Relaxed structures: Sc2InN3

In Sc2InN3, one Sc atom in 10 was replaced by Al or Pb. All runs used one cell of 30 atoms, in which the atoms and the lattice relaxed.

Al substituting for Sc in Sc2InN3 (Immm), 1 in 10, relaxed in PBEsol (Quantum ESPRESSO):
30
Lattice="4.7963 2.2523 -4.7642 4.7963 2.2523 4.7642 6.3959 -4.5064 0" pbc="T T T"
Sc 6.39 0.003 -3.173
Sc 9.598 -0.005 -3.173
N 9.592 -2.244 -3.08
N 6.397 2.242 -3.08
N 4.792 -0.005 -1.688
N 7.994 -0.001 -1.685
N 11.196 0.004 -1.688
Sc 7.98 -2.275 -1.6
Sc 4.796 2.252 -1.562
Sc 8.009 2.273 -1.6
N 6.403 -2.244 -0.004
In 3.206 0.004 0.005
In 6.393 0.011 -0.001
In 9.595 -0.013 -0.001
In 12.782 -0.006 0.005
N 9.585 2.242 -0.004
N 9.655 -2.262 0.064
N 6.334 2.261 0.064
Sc 8.013 -2.254 1.596
Al 4.796 2.252 1.602
Sc 7.975 2.252 1.596
N 11.197 -0.088 1.651
N 7.994 -0.001 1.679
N 4.792 0.087 1.651
N 9.652 -2.258 3.055
N 6.336 2.256 3.055
Sc 6.389 0.021 3.16
Sc 9.6 -0.023 3.16
N 7.994 -0.001 4.758
In 4.796 2.252 4.763

Pb substituting for Sc in Sc2InN3 (Immm), 1 in 10, relaxed in PBEsol (Quantum ESPRESSO):
30
Lattice="4.8604 2.2874 -4.8184 4.8604 2.2874 4.8184 6.4874 -4.5893 0" pbc="T T T"
In 4.86 2.287 -4.801
Sc 6.488 0.021 -3.215
Sc 9.72 -0.036 -3.215
N 9.726 -2.324 -3.117
N 6.483 2.31 -3.117
N 4.869 0.013 -1.684
N 8.104 -0.007 -1.7
N 11.34 -0.027 -1.684
Sc 8.101 -2.285 -1.611
Sc 4.86 2.287 -1.631
Sc 8.107 2.271 -1.611
N 9.617 -2.277 -0.075
N 6.591 2.263 -0.075
N 6.471 -2.315 -0.008
In 3.252 -0.022 0.013
In 6.503 -0.039 -0.019
In 9.705 0.024 -0.019
In 12.957 0.007 0.013
N 9.737 2.3 -0.008
Sc 8.082 -2.3 1.617
Pb 4.86 2.287 1.597
Sc 8.126 2.286 1.617
N 4.876 -0.146 1.678
N 8.104 -0.007 1.696
N 11.332 0.131 1.678
N 9.648 -2.285 3.219
Sc 6.497 -0.027 3.217
Sc 9.712 0.012 3.217
N 6.561 2.271 3.219
N 8.104 -0.007 4.808
